Relaxed structures: PbSiC2

One point defect at a time was put into PbSiC2: Si vacancy (site 1 of 2); Pb-on-Si antisite (site 1 of 2); Pb vacancy (site 1 of 2). The perfect cell has 32 atoms. Its lattice was held, and the atoms relaxed.

A neutral Si vacancy (site 1 of 2) in PbSiC2 (P3m1), 32-atom cell, spin-polarized, relaxed in PBEsol (VASP):
{"group": "P3m1", "cell": {"a": 6.77, "c": 11.294}, "sites": [["C", "1a", 0, 0, 0.8076], ["C", "1b", "1/3", "2/3", 0.2265], ["C", "1c", "2/3", "1/3", 0.5004], ["C", "1c", "2/3", "1/3", 0.9991], ["C", "3d", 0.1651, 0.3303, 0.5075], ["C", "3d", 0.1995, 0.3991, 0.0062], ["C", "3d", 0.3324, 0.1662, 0.212], ["C", "3d", 0.5008, 0.0015, 0.7817], ["Pb", "1b", "1/3", "2/3", 0.4269], ["Pb", "1c", "2/3", "1/3", 0.6963], ["Pb", "3d", 0.1605, 0.3211, 0.7059], ["Pb", "3d", 0.3308, 0.1654, 0.4187], ["Si", "1c", "2/3", "1/3", 0.1653], ["Si", "3d", 0.0004, 0.5002, 0.9449], ["Si", "3d", 0.1692, 0.3384, 0.1685]]}

A neutral Pb-on-Si antisite (site 1 of 2) in PbSiC2 (P3m1), 32-atom cell, relaxed in PBEsol (VASP):
{"group": "P3m1", "cell": {"a": 6.77, "c": 11.294}, "sites": [["C", "1a", 0, 0, 0.7591], ["C", "1b", "1/3", "2/3", 0.2228], ["C", "1c", "2/3", "1/3", 0.0024], ["C", "1c", "2/3", "1/3", 0.5083], ["C", "3d", 0.0017, 0.5008, 0.7876], ["C", "3d", 0.1677, 0.3353, 0.5017], ["C", "3d", 0.184, 0.368, 0.0086], ["C", "3d", 0.3337, 0.1669, 0.2171], ["Pb", "1a", 0, 0, 0.9505], ["Pb", "1b", "1/3", "2/3", 0.4199], ["Pb", "1c", "2/3", "1/3", 0.7058], ["Pb", "3d", 0.1708, 0.3416, 0.6959], ["Pb", "3d", 0.3352, 0.1676, 0.4215], ["Si", "1c", "2/3", "1/3", 0.1689], ["Si", "3d", 0.0071, 0.5036, 0.9514], ["Si", "3d", 0.1697, 0.3393, 0.173]]}

A neutral Pb vacancy (site 1 of 2) in PbSiC2 (P3m1), 32-atom cell, relaxed in PBEsol (VASP):
31
Lattice="6.7695 0 0 -3.3848 5.8626 0 0 0 11.2939" pbc="T T T"
C 0.055 1.925 0.128
C 3.435 1.947 0.136
C -1.635 4.861 0.134
C 1.741 4.866 0.143
Si 0.013 1.974 1.994
Si 3.508 1.973 2.01
Si -1.596 4.817 2.006
Si 1.776 4.867 2.049
C 1.876 0.907 2.526
C 5.169 0.962 2.565
C 0.091 3.872 2.562
C 3.471 3.905 2.563
C 1.656 0.99 3.914
C 1.002 0.413 5.011
Pb 4.905 1.149 4.998
C 1.403 1.774 5.043
Pb -0.017 3.683 4.984
Pb 3.475 4.062 4.987
C 1.579 4.964 5.865
Pb -0.058 1.926 7.878
Pb 3.356 1.95 7.863
Pb -1.673 4.874 7.862
Pb 1.683 4.873 8.114
C 3.366 0.02 9.016
C 1.655 2.877 8.993
C 5.046 2.926 9.007
C -3.348 5.845 9.004
Si -1.665 2.923 10.824
Si 1.736 2.906 10.844
Si -3.331 5.835 10.849
Si 0.041 5.852 10.857
